Monoclinic Sn2Ge2STe3 from first principles

Sn2Ge2STe3 was built from Sn2Ge2SSe3 (Pm; itself made from GeSe by substitution) by replacing Se by Te.

How was it computed?
Structure relaxed by r2SCAN+rVV10 in our DFT code. Also run on that structure: G0W0@r2SCAN (VASP).

Computing times, on virtual CPUs of a shared AMD EPYC server
Method | k-points | One run
r2SCAN+rVV10 (our DFT code) | 6×6×2 | 58 s on 1 CPU
MN15-L (VASP) | 6×6×2 | not given
r2SCAN (VASP) | 6×6×2 | not given
HSE06 (PySCF) | 3×4×1 | not given
PBE0 (our DFT code) | 3×4×1 | 54 s on 1 CPU
G0W0@r2SCAN (VASP) | 3×4×1 | not given
evGW0@PBEsol (VASP) | 3×4×1 | not given
One run is the wall time to compute the 8-atom cell from scratch, at fixed geometry with those k-points, plus any analysis of its bands, orbitals and charges, which differs between methods.

The G0W0@r2SCAN k-mesh misses a band edge, which was reached by a step of 0.15 eV along the r2SCAN+rVV10 bands. Spin-orbit coupling is left out of the properties listed below, though the crystal holds Te. The formation energy's elemental references include the S8 molecule.

What does the calculation predict?
Property | r2SCAN+rVV10 | G0W0@r2SCAN
Band gap (eV) | 0.46 | 0.71
Formation energy (eV/atom) | −0.197 | n/a
Volume per atom (Å³) | 28.68 | n/a

In r2SCAN+rVV10 the conduction edge is mainly Ge p and Sn p. The self-consistent evGW0@PBEsol in the program VASP gives a band gap of 0.58 eV. PBE0 typically makes a semiconductor's gap 0.5 eV too wide. The hybrid PBE0 in our DFT code disagrees on the band gap, giving 1.25 eV.

What is known of its stability?
The polar vibrations of monochalcogenides of Ge, Sn or Pb are sensitive to the pseudopotential, the basis and, with a narrow gap or none, the k-mesh. Under one functional, two programs can differ on them by tens of cm⁻¹, and even on whether the cell is stable, so a difference between methods needn't come from the functional. At 0 K, r2SCAN+rVV10 finds no imaginary vibration at the zone centre.

Where are the atoms?
The crystal is monoclinic (Pm). Its primitive cell in JSON:
{"lattice_angstrom": [[4.7213, 0.0, -0.0306], [0.0, 4.1419, 0.0], [-0.1514, 0.0, 11.7355]], "species": ["S", "Ge", "Ge", "Te", "Te", "Te", "Sn", "Sn"], "fractional": [[0.4863, 0.0, 0.1464], [0.9088, 0.0, 0.8788], [0.3904, 0.5, 0.6302], [0.5217, 0.5, 0.8606], [0.0052, 0.0, 0.6495], [0.9984, 0.5, 0.3567], [0.135, 0.5, 0.1114], [0.5542, 0.0, 0.3664]]}